Relaxed structures from a DFT study of Ir on Si's site in Si3N4 (P63/m)

They can include metastable forms and reference structures, such as a clean host or a free molecule. Learned potentials proposed many of the starting structures, and made any amorphous part.

A periodic cell (IrN96Si71, charge -5), relaxed in r2SCAN:
168
Lattice="0 13.1731 0 11.4083 6.5866 0 -3.8028 6.5866 -11.6244" pbc="T T T"
Ir -3.311 8.758 -10.896
N 1.06 10.996 -10.898
N 3.85 10.978 -10.897
Si -2.2 11.644 -10.897
Si 5.468 11.742 -10.897
Si 2.474 12.018 -10.901
N 7.673 13.323 -10.892
N -2.347 13.403 -10.898
N 4.994 13.401 -10.9
N 1.336 15.038 -10.909
Si -0.2 15.923 -10.905
N -2.772 17.462 -10.895
N 0.081 17.524 -10.903
N 4.829 17.585 -10.9
N 7.702 17.563 -10.893
Si 1.548 18.234 -10.899
Si 6.317 18.487 -10.896
Si -2.277 19.165 -10.894
N 1.424 19.99 -10.896
N 5.164 21.689 -10.887
Si 3.597 22.443 -10.892
Si -2.401 14.334 -9.453
Si 5.201 14.361 -9.451
Si 2.2 14.675 -9.471
Si 4.034 17.077 -9.454
N 6.207 19.523 -9.454
Si 1.322 20.929 -9.456
Si 7.807 23.651 -9.453
N -1.405 6.472 -9.406
Si -1.721 8.226 -9.405
N -0.03 8.823 -9.416
N 2.768 8.766 -9.441
Si 0.228 10.515 -9.444
N 6.204 11.154 -9.426
N -1.305 11.294 -9.427
N 2.386 12.946 -9.43
N -1.016 15.354 -9.445
N 3.765 15.372 -9.435
N 2.471 17.837 -9.44
Si 6.015 21.235 -9.447
N 7.595 21.929 -9.424
N 6.474 15.408 -9.312
Si -1.368 5.467 -8.05
Si 3.59 9.244 -8
N 1.04 10.985 -7.97
N 3.805 10.954 -7.976
Si -2.2 11.661 -7.997
Si 5.389 11.652 -7.996
Si 2.436 12.006 -7.988
N -2.39 13.39 -7.986
N 5.164 13.356 -7.979
N 1.365 15.133 -8.012
Si 7.393 15.847 -8.014
Si -0.21 15.87 -8.019
N 0.012 17.58 -7.974
N 4.821 17.609 -7.981
Si 1.603 18.252 -8.015
Si 6.244 18.591 -8.003
N 1.409 19.982 -7.987
N 5.17 21.698 -7.99
N 8.634 24.169 -8.001
N 7.626 17.58 -7.947
N -2.416 8.622 -7.835
Si 7.83 10.512 -6.552
Si 5.207 14.335 -6.555
Si 2.222 14.689 -6.579
N -1.014 15.361 -6.557
N 3.811 15.37 -6.553
Si 4.02 17.088 -6.552
N -1.393 6.372 -6.527
Si 1.383 7.742 -6.537
Si -1.583 8.097 -6.481
N 0.013 8.783 -6.492
N 2.796 8.751 -6.533
Si 0.218 10.497 -6.529
N -1.348 11.233 -6.528
N 6.235 11.199 -6.536
N 2.399 12.96 -6.539
N 6.594 15.357 -6.492
N 2.437 17.804 -6.541
N 6.207 19.554 -6.538
Si 8.997 20.925 -6.545
Si 6.023 21.274 -6.542
N 7.609 21.964 -6.536
N 0.016 4.387 -5.089
Si 1.602 5.07 -5.087
Si -1.366 5.426 -5.087
N 1.42 6.797 -5.08
N 5.184 8.552 -5.087
Si 3.601 9.261 -5.086
N 1.03 10.995 -5.073
N 3.812 10.975 -5.098
N 8.625 11.007 -5.089
Si 5.401 11.659 -5.086
Si 2.43 12.019 -5.077
N 5.22 13.38 -5.088
N 1.387 15.138 -5.145
Si -0.199 15.841 -5.101
Si 7.409 15.84 -5.068
N 4.829 17.59 -5.094
N 7.62 17.564 -5.068
Si 9.208 18.252 -5.084
Si 6.236 18.601 -5.093
N 9.015 19.975 -5.09
N 8.995 15.139 -5.024
Si 2.221 14.686 -3.689
N -1.015 15.357 -3.677
N 3.818 15.37 -3.678
N 2.454 4.643 -3.641
N 6.197 6.38 -3.643
Si 1.39 7.747 -3.623
Si 6.022 8.107 -3.627
N 0.007 8.787 -3.613
N 2.791 8.77 -3.638
N 7.608 8.788 -3.643
Si 0.224 10.508 -3.61
Si 7.821 10.507 -3.63
N 6.233 11.212 -3.634
N 2.407 12.96 -3.639
N 10.017 12.96 -3.626
Si 5.19 14.329 -3.633
Si 9.828 14.679 -3.594
N 6.598 15.34 -3.615
Si 4.022 17.083 -3.64
N 10.044 17.796 -3.632
Si 9.005 20.925 -3.621
N 1.386 15.207 -2.334
Si -0.214 2.671 -2.155
N 0.022 4.403 -2.213
Si 1.603 5.07 -2.172
Si 6.239 5.421 -2.19
N 1.418 6.8 -2.185
N 5.167 8.548 -2.19
Si 3.592 9.286 -2.169
N 1.031 10.993 -2.164
N 3.812 10.994 -2.207
N 8.622 11.02 -2.197
Si 5.404 11.667 -2.158
Si 10.048 12 -2.165
N 5.211 13.395 -2.181
N 8.974 15.109 -2.152
Si 7.393 15.831 -2.156
N 7.609 17.543 -2.194
N 4.843 17.576 -2.201
Si 9.192 18.242 -2.175
N 8.959 19.945 -2.197
Si 2.433 12.055 -2.116
N 10.276 8.818 -0.856
N 7.566 8.787 -0.751
N 2.396 13.058 -0.759
Si 2.081 14.813 -0.765
N 3.773 15.41 -0.754
Si 4.031 3.928 -0.728
N 2.498 4.706 -0.742
N 6.188 6.361 -0.75
Si 1.402 7.746 -0.719
Si 8.999 7.774 -0.725
Si 6.002 8.089 -0.723
N -0.01 8.754 -0.735
N 2.788 8.767 -0.743
Si 0.201 10.477 -0.712
Si 7.837 10.491 -0.723
N 6.274 11.25 -0.735
N 10.012 12.934 -0.712
Si 5.125 14.342 -0.712
Si 9.818 14.646 -0.701
N 6.569 15.354 -0.715
N 10.008 17.744 -0.744

A periodic cell (IrN96Si71, charge -4, atomic moments summing to 0.7 μB), relaxed in r2SCAN:
168
Lattice="0 13.1731 0 11.4083 6.5866 0 -3.8028 6.5866 -11.6244" pbc="T T T"
N -3.367 6.743 -10.882
Ir -3.259 8.705 -10.896
N 1.053 10.999 -10.901
N 3.833 10.977 -10.899
Si -2.209 11.629 -10.897
Si 5.435 11.705 -10.897
Si 2.454 12.021 -10.906
N -2.345 13.395 -10.899
N 5.107 13.394 -10.899
N 1.327 15.149 -10.912
Si -0.252 15.97 -10.907
N -2.748 17.43 -10.896
N 7.694 17.532 -10.892
N -0.068 17.647 -10.902
N 4.814 17.593 -10.898
Si 1.506 18.253 -10.898
Si 6.317 18.477 -10.891
Si -1.847 18.963 -10.894
N 1.419 19.998 -10.896
N 5.173 21.698 -10.884
Si 3.599 22.434 -10.89
N 2.38 12.966 -9.453
Si -2.402 14.328 -9.454
Si 2.193 14.701 -9.478
Si 4.014 17.081 -9.459
N 2.421 17.804 -9.455
N 6.213 19.518 -9.454
Si 7.819 23.646 -9.45
Si -1.68 8.211 -9.38
N -0.01 8.825 -9.409
N 2.778 8.763 -9.441
Si 0.227 10.519 -9.445
N 6.229 11.182 -9.435
N -1.314 11.277 -9.429
Si 5.207 14.361 -9.442
N -1.022 15.37 -9.445
N 3.772 15.371 -9.447
Si 1.338 20.93 -9.446
Si 6.018 21.23 -9.445
N 7.597 21.927 -9.422
N -1.317 6.465 -9.345
N 6.519 15.357 -9.31
Si -1.353 5.456 -7.992
Si 3.597 9.247 -8.001
N 1.043 10.994 -7.979
N 3.81 10.96 -7.995
Si -2.202 11.654 -7.996
Si 5.396 11.656 -7.995
Si 2.439 12.016 -8.006
N -2.383 13.386 -7.989
N 5.16 13.356 -7.976
N 1.366 15.133 -8.014
Si 7.4 15.836 -7.997
Si -0.21 15.859 -8.008
N 0.017 17.565 -7.959
N 4.808 17.61 -7.992
Si 1.602 18.247 -8.004
Si 6.241 18.586 -8.003
N 1.43 19.976 -7.984
N 5.177 21.701 -7.991
N 8.638 24.175 -7.994
N 7.623 17.571 -7.947
N -2.405 8.609 -7.83
N 2.404 12.962 -6.556
Si 2.227 14.689 -6.584
N -1.014 15.353 -6.554
N 3.815 15.37 -6.556
Si 4.022 17.087 -6.551
N -1.386 6.372 -6.496
Si 1.394 7.74 -6.535
Si -1.573 8.098 -6.467
N 0.023 8.782 -6.494
N 2.801 8.754 -6.538
Si 0.223 10.498 -6.535
Si 7.832 10.507 -6.544
N -1.348 11.227 -6.53
N 6.239 11.198 -6.538
Si 5.208 14.333 -6.549
N 6.597 15.355 -6.486
N 2.438 17.797 -6.539
N 6.207 19.55 -6.54
Si 8.997 20.919 -6.545
Si 6.026 21.271 -6.542
N 7.612 21.961 -6.535
N 1.391 15.139 -5.152
N 0.018 4.383 -5.082
Si 1.604 5.065 -5.084
Si -1.364 5.421 -5.062
N 1.425 6.792 -5.08
N 5.188 8.549 -5.088
Si 3.606 9.259 -5.091
N 1.033 10.993 -5.08
N 3.816 10.972 -5.108
N 8.628 11.002 -5.079
Si 5.404 11.657 -5.088
Si 2.434 12.015 -5.102
N 5.227 13.377 -5.085
Si -0.196 15.837 -5.102
Si 7.413 15.841 -5.062
N 4.832 17.59 -5.096
N 7.623 17.563 -5.064
Si 9.211 18.248 -5.084
Si 6.24 18.6 -5.092
N 9.014 19.97 -5.092
N 8.999 15.141 -5.016
N 2.415 12.96 -3.669
Si 2.232 14.688 -3.702
N -1.013 15.35 -3.678
N 3.828 15.37 -3.678
N 2.455 4.636 -3.639
N 6.201 6.38 -3.642
Si 1.392 7.742 -3.626
Si 6.024 8.105 -3.63
N 0.011 8.784 -3.613
N 2.793 8.765 -3.645
N 7.61 8.786 -3.638
Si 0.226 10.504 -3.618
Si 7.821 10.502 -3.624
N 6.234 11.205 -3.634
N 10.016 12.957 -3.608
Si 5.201 14.329 -3.634
Si 9.831 14.678 -3.586
N 6.604 15.345 -3.61
Si 4.028 17.085 -3.64
N 10.048 17.796 -3.631
Si 9.004 20.92 -3.626
N 1.397 15.196 -2.339
Si -0.207 2.659 -2.168
N 0.018 4.393 -2.209
Si 1.601 5.063 -2.174
Si 6.242 5.432 -2.185
N 1.426 6.796 -2.184
N 5.168 8.546 -2.193
Si 3.593 9.275 -2.183
N 1.036 11 -2.172
N 3.816 10.981 -2.222
N 8.608 11.02 -2.179
Si 5.402 11.662 -2.168
Si 2.448 12.046 -2.173
Si 10.044 11.994 -2.153
N 5.232 13.39 -2.182
Si 7.4 15.836 -2.154
N 4.846 17.585 -2.198
N 7.614 17.551 -2.177
Si 9.2 18.246 -2.175
N 8.953 19.946 -2.199
N 8.98 15.115 -2.145
N 10.321 8.765 -0.855
N 2.479 13.051 -0.819
Si 2.121 14.799 -0.788
N 3.792 15.411 -0.763
Si 4.031 3.932 -0.732
N 2.489 4.689 -0.741
N 6.181 6.381 -0.737
Si 1.402 7.74 -0.72
Si 9.005 7.773 -0.731
Si 5.994 8.114 -0.721
N -0.008 8.752 -0.736
N 2.782 8.783 -0.746
N 7.572 8.786 -0.737
Si 0.213 10.471 -0.717
Si 7.815 10.495 -0.712
N 6.222 11.217 -0.718
N 10.016 12.929 -0.702
Si 5.141 14.345 -0.721
Si 9.821 14.641 -0.699
N 6.58 15.352 -0.713
N 10.035 17.775 -0.735

A periodic cell (IrN48Si35, charge -2, atomic moments summing to 0.8 μB), relaxed in r2SCAN:
84
Lattice="3.8028 -6.5866 5.8122 -7.6055 0 5.8122 -3.8028 -6.5866 -5.8122" pbc="T T T"
N -2.792 -8.723 -2.184
N -6.323 -6.482 -2.142
N -2.331 -4.609 -2.138
N -1.173 -10.961 -0.922
N -8.999 -6.804 -0.755
Si -6.142 -5.434 -0.761
Si -3.559 -9.295 -0.729
N -5.163 -8.585 -0.727
N -1.401 -6.783 -0.723
Si -1.546 -5.065 -0.701
N -4.716 -4.47 -0.71
N -1.35 -1.954 -0.731
N -7.596 -8.765 0.696
N -2.781 -8.756 0.728
N 0.059 -8.637 0.708
Si -5.997 -8.102 0.717
Si -8.972 -7.71 0.721
Si -1.37 -7.734 0.723
N -6.171 -6.382 0.717
N -2.364 -4.596 0.75
Si -3.966 -3.943 0.715
N -3.788 -2.218 0.74
Si -2.208 -1.523 0.715
Ir -0.198 -10.556 1.15
N -3.922 -10.992 2.136
Si -2.626 -12.117 2.21
Si -3.593 -9.291 2.169
N -5.174 -8.556 2.172
N -8.997 -6.776 2.182
N -1.42 -6.786 2.186
Si -6.185 -5.443 2.171
Si 1.42 -5.416 2.179
Si -1.556 -5.067 2.194
Si -9.143 -5.025 2.184
N -7.526 -4.384 2.219
N -4.774 -4.448 2.164
N 0.029 -4.38 2.193
Si -7.365 -2.678 2.18
Si 0.228 -2.661 2.179
N -1.367 -1.978 2.172
N -1.386 -11.086 2.555
Si -0.129 -10.505 3.534
N -6.25 -11.215 3.619
Si -7.846 -10.495 3.637
N -7.592 -8.77 3.605
N -2.787 -8.751 3.61
Si -6.003 -8.114 3.633
Si 1.59 -8.106 3.621
Si -1.37 -7.753 3.629
Si -8.971 -7.732 3.633
N -6.168 -6.384 3.632
N 1.369 -6.403 3.595
N -2.414 -4.623 3.631
Si -3.999 -3.938 3.608
N -6.564 -2.178 3.634
N -3.8 -2.238 3.605
Si -2.213 -1.573 3.639
Si -5.157 -1.172 3.623
N 0.008 -8.764 3.706
Si -5.328 -11.657 5.028
N -3.723 -10.985 5.005
N -4.814 -4.393 5.05
Si -3.565 -9.273 5.064
N -5.134 -8.542 5.075
N -1.435 -6.804 5.086
Si -6.195 -5.425 5.077
Si 1.378 -5.421 5.05
Si -1.607 -5.084 5.087
N -7.565 -4.382 5.116
N -0.039 -4.408 5.09
Si -7.376 -2.664 5.086
N -5.964 -11.165 6.488
N -2.762 -8.784 6.529
Si -5.962 -8.08 6.54
Si -1.364 -7.766 6.524
N 1.344 -6.4 6.524
N -6.122 -6.348 6.527
N -2.482 -4.648 6.509
Si -4.027 -3.89 6.506
N -6.571 -2.155 6.539
N -4.81 -4.378 7.94
N -5.129 -8.537 7.998
N -1.413 -6.808 7.976
Si -1.68 -5.083 7.97

A periodic cell (IrN48Si35, charge -5), relaxed in r2SCAN:
84
Lattice="3.8028 -6.5866 5.8122 -7.6055 0 5.8122 -3.8028 -6.5866 -5.8122" pbc="T T T"
N -2.78 -8.728 -2.165
N -6.182 -6.415 -2.183
N -2.451 -4.67 -2.072
N -8.714 -6.819 -0.902
N -1.146 -10.944 -0.836
Si -3.582 -9.28 -0.719
N -5.186 -8.576 -0.723
N -1.42 -6.805 -0.662
Si -6.271 -5.436 -0.737
Si -1.585 -5.095 -0.695
N -4.842 -4.418 -0.692
N -1.341 -1.954 -0.727
N -7.641 -8.722 0.721
N -2.832 -8.745 0.739
Si -6.055 -8.106 0.732
Si -9.117 -7.43 0.729
N -6.172 -6.376 0.733
N -10.158 -5.961 0.694
Si -4.019 -3.944 0.729
N -3.777 -2.222 0.709
Si -2.191 -1.507 0.722
N -0.007 -8.627 0.794
Si -1.394 -7.769 0.765
N -2.414 -4.619 0.769
Si -9.355 -5.075 2.129
Si -2.389 -11.999 2.189
N -3.843 -11.016 2.16
Si -3.597 -9.308 2.181
N -5.178 -8.56 2.182
N -1.467 -6.789 2.212
Si -6.301 -5.435 2.185
Si 1.421 -5.431 2.174
Si -1.574 -5.074 2.204
N -7.654 -4.382 2.183
N -4.841 -4.435 2.183
N 0.012 -4.384 2.194
Si -7.394 -2.69 2.19
Si 0.258 -2.66 2.176
N -1.348 -1.976 2.172
N -1.135 -10.945 2.31
N -8.743 -6.791 2.364
N -3.754 -2.263 3.54
N -6.28 -11.333 3.552
Si -0.207 -10.524 3.605
N -2.784 -8.784 3.63
Si 1.601 -8.09 3.63
Si -1.373 -7.776 3.625
N -6.16 -6.363 3.648
N 1.349 -6.385 3.627
N -2.434 -4.647 3.642
Si -4.016 -3.946 3.62
N -6.538 -2.205 3.635
Si -2.195 -1.532 3.628
Si -5.108 -1.195 3.586
Si -7.8 -10.529 3.698
N -7.539 -8.815 3.689
N 0.021 -8.785 3.68
Si -5.986 -8.091 3.652
Si -8.904 -7.769 3.701
Si -5.548 -11.684 5.145
N -3.849 -10.987 5.082
Si -3.601 -9.294 5.083
N -5.077 -8.427 5.066
N -1.432 -6.818 5.079
Si -6.197 -5.443 5.118
Si 1.4 -5.402 5.077
Si -1.614 -5.089 5.096
N -7.593 -4.394 5.118
N -4.818 -4.385 5.079
N -0.042 -4.405 5.095
Si -7.355 -2.671 5.099
N -2.758 -8.812 6.535
Si -1.37 -7.789 6.508
N -6.128 -6.374 6.549
N 1.388 -6.385 6.535
N -2.466 -4.635 6.521
Si -4.038 -3.829 6.548
N -6.549 -2.171 6.542
Ir -7.037 -10.593 6.566
Si -6.013 -8.241 6.552
N -1.392 -6.848 7.928
N -5.078 -8.426 8.04
Si -1.62 -5.126 7.968
N -4.828 -4.365 7.979

A periodic cell (IrN48Si35, charge +2, net moment 1 μB), relaxed in HSE06:
84
Lattice="3.8028 -6.5866 5.8122 -7.6055 0 5.8122 -3.8028 -6.5866 -5.8122" pbc="T T T"
N -2.75 -8.791 -2.169
N -2.418 -4.59 -2.157
N -6.204 -6.401 -2.145
Si -3.985 -3.901 -2.068
N -1.05 -11.071 -0.861
Si -3.573 -9.29 -0.735
N -5.127 -8.541 -0.699
N -9.017 -6.786 -0.719
N -1.455 -6.763 -0.729
Si -6.23 -5.441 -0.696
Si -1.58 -5.027 -0.703
N -4.827 -4.416 -0.674
N -1.367 -1.97 -0.724
Ir -0.383 -10.386 0.737
N -2.633 -8.917 0.737
N -7.587 -8.771 0.742
N 0.018 -8.613 0.727
Si -5.996 -8.102 0.737
Si -8.975 -7.735 0.732
Si -1.451 -7.624 0.736
N -6.198 -6.384 0.747
N -2.42 -4.592 0.746
N -3.792 -2.195 0.727
Si -2.195 -1.542 0.738
Si -4.014 -3.907 0.767
Si -2.516 -12.092 2.212
Si -5.411 -11.669 2.166
N -3.819 -10.99 2.183
Si -3.577 -9.291 2.205
N -5.132 -8.539 2.18
N -9.025 -6.783 2.188
N -1.457 -6.766 2.203
Si -6.224 -5.43 2.19
Si 1.383 -5.413 2.178
Si -9.19 -5.062 2.215
Si -1.591 -5.026 2.201
N -7.609 -4.389 2.183
N -4.828 -4.405 2.201
N 0.007 -4.385 2.193
Si -7.366 -2.679 2.192
Si 0.23 -2.67 2.181
N -1.355 -1.967 2.195
N -1.052 -11.081 2.329
Si -7.777 -10.474 3.539
N -6.225 -11.198 3.621
N -2.755 -8.799 3.64
N 0.001 -8.784 3.6
Si -5.983 -8.086 3.633
Si 1.608 -8.119 3.634
Si -8.986 -7.731 3.634
Si -1.385 -7.738 3.646
N -6.201 -6.375 3.642
N 1.392 -6.398 3.614
N -2.427 -4.593 3.647
Si -4.015 -3.899 3.64
N -6.569 -2.174 3.639
N -3.785 -2.19 3.648
Si -5.168 -1.154 3.641
N -7.588 -8.769 3.666
Si -2.188 -1.54 3.654
Si -5.39 -11.659 5.064
N -3.808 -10.982 5.097
Si -3.567 -9.274 5.099
N -5.146 -8.545 5.083
N -1.398 -6.794 5.091
Si 1.288 -5.499 5.073
Si -6.217 -5.408 5.077
Si -1.616 -5.072 5.091
N -7.597 -4.378 5.095
N -4.822 -4.395 5.08
N -0.016 -4.403 5.098
Si -7.377 -2.662 5.092
N -6.242 -11.195 6.544
N -2.771 -8.767 6.547
Si -5.882 -8.032 6.539
Si -1.37 -7.747 6.546
N -6.173 -6.351 6.536
N 1.418 -6.39 6.546
N -2.438 -4.619 6.539
Si -4.013 -3.896 6.515
N -6.571 -2.171 6.545
N -5.153 -8.551 7.996
N -1.387 -6.795 7.995
N -4.822 -4.398 7.961

A periodic cell (IrN48Si35, charge +1), relaxed in HSE06:
84
Lattice="3.8028 -6.5866 5.8122 -7.6055 0 5.8122 -3.8028 -6.5866 -5.8122" pbc="T T T"
N -2.756 -8.78 -2.172
N -2.395 -4.57 -2.152
N -6.234 -6.408 -2.139
Si -3.991 -3.941 -2.096
N -1.03 -11.13 -0.884
Si -3.563 -9.301 -0.737
N -5.12 -8.542 -0.698
N -9.024 -6.779 -0.717
N -1.461 -6.756 -0.734
Si -6.237 -5.442 -0.699
Si -1.574 -5.02 -0.709
N -4.822 -4.434 -0.674
N -1.369 -1.967 -0.723
Ir -0.429 -10.32 0.735
N -2.61 -8.927 0.735
N -7.588 -8.771 0.737
N 0.026 -8.564 0.728
Si -5.993 -8.104 0.737
Si -8.976 -7.728 0.733
Si -1.439 -7.613 0.735
N -6.202 -6.386 0.749
N -2.415 -4.589 0.746
N -3.797 -2.2 0.731
Si -2.203 -1.532 0.737
Si -4.014 -3.913 0.76
Si -2.479 -12.077 2.213
Si -5.398 -11.665 2.169
N -3.81 -10.996 2.176
Si -3.566 -9.302 2.204
N -5.124 -8.54 2.177
N -9.024 -6.776 2.187
N -1.471 -6.762 2.208
Si -6.231 -5.43 2.191
Si 1.387 -5.415 2.183
Si -9.212 -5.046 2.195
Si -1.59 -5.024 2.203
N -7.612 -4.389 2.186
N -4.825 -4.412 2.2
N 0.009 -4.381 2.192
Si -7.37 -2.68 2.193
Si 0.227 -2.666 2.182
N -1.359 -1.964 2.195
N -1.022 -11.151 2.348
N -6.203 -11.181 3.614
Si -7.781 -10.507 3.568
N -2.76 -8.796 3.642
N -0.008 -8.804 3.608
Si -5.988 -8.098 3.631
Si 1.592 -8.127 3.633
Si -8.98 -7.732 3.63
Si -1.382 -7.748 3.646
N -6.201 -6.38 3.643
N 1.36 -6.409 3.608
N -2.425 -4.589 3.649
Si -4.014 -3.898 3.638
N -6.568 -2.174 3.641
N -3.788 -2.191 3.649
Si -5.169 -1.146 3.645
N -7.59 -8.78 3.656
Si -2.191 -1.535 3.657
Si -5.412 -11.642 5.084
N -3.811 -10.982 5.102
Si -3.57 -9.276 5.098
N -5.143 -8.537 5.082
N -1.411 -6.799 5.091
Si 1.321 -5.485 5.068
Si -6.21 -5.408 5.079
Si -1.61 -5.074 5.092
N -7.587 -4.375 5.101
N -4.815 -4.395 5.08
N -0.016 -4.409 5.095
Si -7.379 -2.658 5.093
N -6.257 -11.165 6.545
N -2.772 -8.769 6.548
Si -5.889 -8.032 6.54
Si -1.372 -7.747 6.547
N 1.393 -6.393 6.544
N -6.16 -6.343 6.535
N -2.433 -4.618 6.539
Si -4.008 -3.899 6.522
N -6.573 -2.166 6.546
N -5.151 -8.543 7.998
N -1.401 -6.796 7.995
N -4.815 -4.406 7.963

A periodic cell (IrN48Si35, net moment 1 μB), relaxed in HSE06:
84
Lattice="3.8028 -6.5866 5.8122 -7.6055 0 5.8122 -3.8028 -6.5866 -5.8122" pbc="T T T"
N -2.761 -8.776 -2.181
N -2.401 -4.557 -2.171
Si -4.027 -3.981 -2.152
N -6.285 -6.434 -2.133
N -1.049 -11.199 -0.873
N -1.482 -6.743 -0.751
Si -3.552 -9.311 -0.74
N -5.117 -8.55 -0.702
N -9.036 -6.77 -0.72
Si -6.252 -5.452 -0.712
Si -1.585 -5.012 -0.731
N -4.824 -4.46 -0.693
N -1.383 -1.972 -0.738
Ir -0.463 -10.231 0.735
N -2.586 -8.923 0.726
N -7.593 -8.766 0.729
N 0.086 -8.458 0.704
Si -5.995 -8.106 0.733
Si -8.983 -7.719 0.727
Si -1.396 -7.604 0.721
N -6.21 -6.39 0.746
N -2.416 -4.583 0.734
Si -4.024 -3.929 0.737
N -3.813 -2.217 0.719
Si -2.221 -1.548 0.726
Si -2.485 -12.104 2.204
Si -5.409 -11.659 2.173
N -3.817 -11.004 2.164
Si -3.557 -9.313 2.19
N -5.121 -8.542 2.169
N -9.028 -6.767 2.178
N -1.491 -6.756 2.201
Si -6.239 -5.432 2.186
Si 1.392 -5.408 2.184
Si -9.229 -5.025 2.164
Si -1.594 -5.024 2.193
N -7.61 -4.387 2.187
N -4.824 -4.424 2.188
N 0.005 -4.379 2.184
Si -7.373 -2.68 2.187
Si 0.221 -2.664 2.176
N -1.37 -1.97 2.187
N -1.038 -11.245 2.326
N -6.211 -11.171 3.616
Si -7.809 -10.522 3.614
N -2.758 -8.804 3.629
N -0.027 -8.831 3.588
Si -5.993 -8.104 3.63
Si 1.571 -8.143 3.61
Si -1.383 -7.753 3.629
Si -8.982 -7.725 3.621
N -6.204 -6.379 3.639
N 1.311 -6.431 3.586
N -2.428 -4.585 3.642
Si -4.018 -3.898 3.626
N -6.567 -2.173 3.637
N -3.797 -2.195 3.636
Si -5.172 -1.139 3.643
N -7.598 -8.783 3.653
Si -2.199 -1.544 3.655
Si -5.431 -11.62 5.1
N -3.813 -10.982 5.09
Si -3.569 -9.28 5.087
N -5.122 -8.513 5.07
N -1.427 -6.804 5.08
Si 1.321 -5.51 5.061
Si -6.204 -5.394 5.072
Si -1.613 -5.075 5.087
N -7.592 -4.372 5.092
N -4.815 -4.376 5.07
N -0.019 -4.417 5.089
Si -7.389 -2.654 5.084
N -6.237 -11.104 6.538
N -2.77 -8.777 6.54
Si -5.872 -7.994 6.528
Si -1.377 -7.749 6.539
N 1.334 -6.428 6.535
N -6.094 -6.295 6.527
N -2.442 -4.62 6.535
Si -4.016 -3.896 6.528
N -6.581 -2.162 6.539
N -5.136 -8.523 7.989
N -1.419 -6.796 7.989
N -4.818 -4.39 7.976

A periodic cell (IrN48Si35, charge -1, net moment 2 μB), relaxed in HSE06:
84
Lattice="3.8028 -6.5866 5.8122 -7.6055 0 5.8122 -3.8028 -6.5866 -5.8122" pbc="T T T"
N -2.761 -8.766 -2.173
N -2.385 -4.545 -2.153
N -6.315 -6.449 -2.11
Si -4.021 -3.974 -2.128
N -1.097 -11.155 -0.974
Si -3.536 -9.319 -0.727
N -5.109 -8.552 -0.692
N -9.034 -6.773 -0.717
N -1.492 -6.743 -0.738
Si -6.243 -5.449 -0.703
Si -1.578 -5.016 -0.719
N -4.813 -4.46 -0.657
N -1.374 -1.965 -0.732
N -2.589 -8.927 0.74
N -7.584 -8.761 0.72
N 0.099 -8.453 0.687
Si -5.985 -8.105 0.743
Si -8.977 -7.713 0.736
Si -1.358 -7.634 0.727
N -2.401 -4.574 0.749
N -3.802 -2.212 0.737
Si -2.212 -1.534 0.731
Ir -0.476 -10.3 0.776
N -6.203 -6.389 0.759
Si -4.012 -3.926 0.756
Si -2.471 -12.102 2.224
Si -5.405 -11.656 2.183
N -3.814 -11.007 2.174
Si -3.547 -9.315 2.196
N -5.113 -8.541 2.18
N -9.02 -6.767 2.19
N -1.497 -6.761 2.205
Si -6.233 -5.432 2.198
Si 1.412 -5.406 2.19
Si -9.227 -5.024 2.176
Si -1.581 -5.034 2.202
N -7.601 -4.387 2.2
N -4.815 -4.427 2.2
N 0.016 -4.379 2.193
Si -7.371 -2.679 2.194
Si 0.227 -2.663 2.187
N -1.363 -1.964 2.196
N -1.049 -11.273 2.436
N -6.209 -11.166 3.621
Si -7.813 -10.502 3.604
N -7.589 -8.766 3.629
N -2.753 -8.804 3.639
N -0.023 -8.825 3.628
Si -5.987 -8.104 3.643
Si 1.569 -8.144 3.608
Si -1.376 -7.754 3.633
Si -8.975 -7.721 3.635
N 1.298 -6.44 3.58
N -2.418 -4.587 3.649
Si -4.007 -3.903 3.63
N -6.56 -2.175 3.645
N -3.791 -2.202 3.638
Si -5.162 -1.14 3.649
N -6.191 -6.376 3.651
Si -2.195 -1.546 3.667
Si 1.343 -5.494 5.05
Si -5.435 -11.619 5.111
N -3.808 -10.983 5.1
Si -3.566 -9.28 5.095
N -5.112 -8.513 5.079
N -1.433 -6.805 5.089
Si -6.194 -5.396 5.085
Si -1.604 -5.077 5.095
N -7.583 -4.372 5.105
N -4.807 -4.374 5.068
N -0.021 -4.421 5.095
Si -7.384 -2.653 5.091
N -2.761 -8.781 6.55
Si -5.903 -8.006 6.534
Si -1.372 -7.749 6.546
N 1.348 -6.417 6.538
N -6.071 -6.292 6.534
N -2.434 -4.618 6.539
Si -4.006 -3.891 6.521
N -6.577 -2.157 6.547
N -6.234 -11.143 6.553
N -5.129 -8.527 7.994
N -1.419 -6.796 7.995
N -4.807 -4.375 7.951
